Relaxed structures: FeSbAs

Biaxial strain was applied to FeSbAs in the (001) plane. Positive strain is tensile. Indices refer to the conventional cell of the ordered crystal (Pmn21). The atoms and the rest of the lattice relaxed, so that the only stress is the imposed one.

FeSbAs (Pmn21), relaxed in PBE (VASP):
{"group": "Pmn2_1", "cell": {"a": 3.046, "b": 5.561, "c": 6.266}, "sites": [["As", "2a", 0, 0.4417, 0.3428], ["Fe", "2a", 0, 0.2732, 0.6922], ["Sb", "2a", 0, 0.0709, 0.0574]]}

FeSbAs (Pmn21), -1% biaxial strain in the (001) plane, relaxed in PBE (VASP):
{"group": "Pmn2_1", "cell": {"a": 3.016, "b": 5.506, "c": 6.288}, "sites": [["As", "2a", 0, 0.4403, 0.3434], ["Fe", "2a", 0, 0.2731, 0.6923], ["Sb", "2a", 0, 0.0717, 0.0567]]}

FeSbAs (Pmn21), -0.5% biaxial strain in the (001) plane, relaxed in PBE (VASP):
{"group": "Pmn2_1", "cell": {"a": 3.031, "b": 5.534, "c": 6.277}, "sites": [["As", "2a", 0, 0.441, 0.3431], ["Fe", "2a", 0, 0.2731, 0.6922], ["Sb", "2a", 0, 0.0713, 0.0571]]}

FeSbAs (Pmn21), +0.5% biaxial strain in the (001) plane, relaxed in PBE (VASP):
{"group": "Pmn2_1", "cell": {"a": 3.062, "b": 5.589, "c": 6.256}, "sites": [["As", "2a", 0, 0.4423, 0.3426], ["Fe", "2a", 0, 0.2733, 0.6921], ["Sb", "2a", 0, 0.0705, 0.0578]]}

FeSbAs (Pmn21), +1% biaxial strain in the (001) plane, relaxed in PBE (VASP):
{"group": "Pmn2_1", "cell": {"a": 3.077, "b": 5.617, "c": 6.245}, "sites": [["As", "2a", 0, 0.443, 0.3423], ["Fe", "2a", 0, 0.2735, 0.692], ["Sb", "2a", 0, 0.0701, 0.0581]]}

FeSbAs (Pmn21), +1% biaxial strain in the (001) plane, other dimensions held, relaxed in PBE (VASP):
{"group": "Pmn2_1", "cell": {"a": 3.077, "b": 5.617, "c": 6.266}, "sites": [["As", "2a", 0, 0.4429, 0.3424], ["Fe", "2a", 0, 0.2735, 0.692], ["Sb", "2a", 0, 0.0702, 0.058]]}
